Crystal record: Cu3AgCd2Si2O4Te4 (C2)

This crystal was built from Cu2CdSiS2Te2 (Fmm2) by replacing 25% of the Cu by Ag in an ordered pattern, then replacing S by O.

The geometry is from r2SCAN (VASP, 520 eV cutoff) under symmetry constraints. Single-point runs followed with the hybrid HSE06 (VASP). Values from PBEsol (VASP) follow a separate relaxation.

Computing times, on virtual CPUs of a shared Intel Xeon server
Method | k-points | One run
r2SCAN (VASP) | 4×4×3 | not given
r2SCAN (GPAW) | 4×4×3 | 54 min on 8 CPUs
PBEsol (VASP) | 4×4×3 | not given
r2SCAN+D4 (VASP) | 4×4×3 | not given
HSE06 (VASP) | 2×2×2 | not given
HSE12s (VASP) | 2×2×2 | not given
One run is the wall time to compute the 16-atom cell from scratch, at fixed geometry with those k-points, plus any analysis of its bands, orbitals and charges, which differs between methods.

An atom moved by 1.6 Å as the cell relaxed, so its bonds may not be those that it was built with. The cell's proportions changed by 44% as it relaxed. Spin-orbit coupling is left out of the properties listed below, though the crystal holds Te.

data_Cu3AgCd2Si2O4Te4
_symmetry_space_group_name_H-M 'C2'
_symmetry_Int_Tables_number 5
_cell_length_a 8.648
_cell_length_b 9.579
_cell_length_c 9.401
_cell_angle_alpha 90
_cell_angle_beta 106.54
_cell_angle_gamma 90
loop_
_atom_site_label
_atom_site_fract_x
_atom_site_fract_y
_atom_site_fract_z
Si1 0.2934 0.9368 0.1966
O1 0.1596 0.3226 0.676
O2 0.2154 0.8763 0.0313
Ag1 0 0.6137 0.5
Cu1 0 0.1881 0
Cu2 0 0.3281 0.5
Cu3 0 0.7643 0
Cd1 0.312 0.5063 0.1675
Te1 0.0361 0.6053 0.2248
Te2 0.1153 0.1264 0.2657

Property | r2SCAN | HSE06 | PBEsol
Band gap (eV) | 0.76 | 1.51 | 0.54
Formation energy (eV/atom) | −0.778 | n/a | −0.660
Volume per atom (Å³) | 23.33 | n/a | 22.51
Harmonic-mean electron mass (m_e) | 0.264 | n/a | 0.254

In r2SCAN the gap is indirect. The machine-learned potential MACE-MPA-0 disagrees on the volume per atom, giving 25.71 Å³.

At 0 K, the machine-learned potential MACE-MPA-0 finds a vibration that is very soft or unstable.